Computed properties of Ni7AgIn4 (Imm2)

The starting structure is that of Ni2In (P6_3/mmc), with 1/8 of the Ni replaced by Ag in one ordered arrangement.

How was it computed?
VASP relaxed the cell in r2SCAN, with PBE PAW potentials (Ni, Ag, In_d), a 450 eV cutoff, Gaussian smearing of 0.1 eV. A copy was also relaxed with the machine-learned potential MACE-MPA-0.

Computing times, on virtual CPUs of a shared Intel Xeon server
Method | k-points | One run
r2SCAN (VASP) | 9×9×9 | 11 min on 16 CPUs
MACE-MPA-0 | n/a | under 1 s on 1 CPU
One run is the wall time to compute the 12-atom cell from scratch, at fixed geometry with those k-points, plus any analysis of its bands, orbitals and charges, which differs between methods.

A machine-learned potential finds that this structure, once disturbed, distorts and gains at least 53 meV per atom. The properties listed below are for a state with no moment on Ni. The density of states is a broadened average over interpolated bands, and can be 20% or more from the value at the Fermi level itself.

What does the calculation predict?
Formation energy (eV/atom): r2SCAN gives 0.032, MACE-MPA-0 gives 0.025
Volume per atom (Å³): r2SCAN gives 14.35, MACE-MPA-0 gives 14.82
Density of states within 0.4 eV of E_F (states/eV per atom): r2SCAN gives 0.68

It has no band gap in r2SCAN, and the states at the Fermi level are mainly Ni d.

What is known of its stability?
At 0 K, MACE-MPA-0 finds it unstable, with imaginary vibration at the zone centre (down to 56i cm⁻¹). In r2SCAN it is unstable against its elements.

Where are the atoms?
The crystal is orthorhombic (Imm2). Its primitive cell in POSCAR format:
Ni7AgIn4
1.0
-2.1648 5.2826 3.7638
2.1648 -5.2826 3.7638
2.1648 5.2826 -3.7638
Ni Ag In
7 1 4
Direct
0.8672 0.9949 0.8723
0.6303 0.0014 0.6289
0.6783 0.6783 0
0.5789 0.3314 0.2475
0.3725 0.0014 0.3711
0.1226 0.9949 0.1277
0.0839 0.3314 0.7525
0.1628 0.6628 0.5
0.4238 0.6647 0.7592
0.8192 0.3192 0.5
0.9055 0.6647 0.2408
0.3549 0.3549 0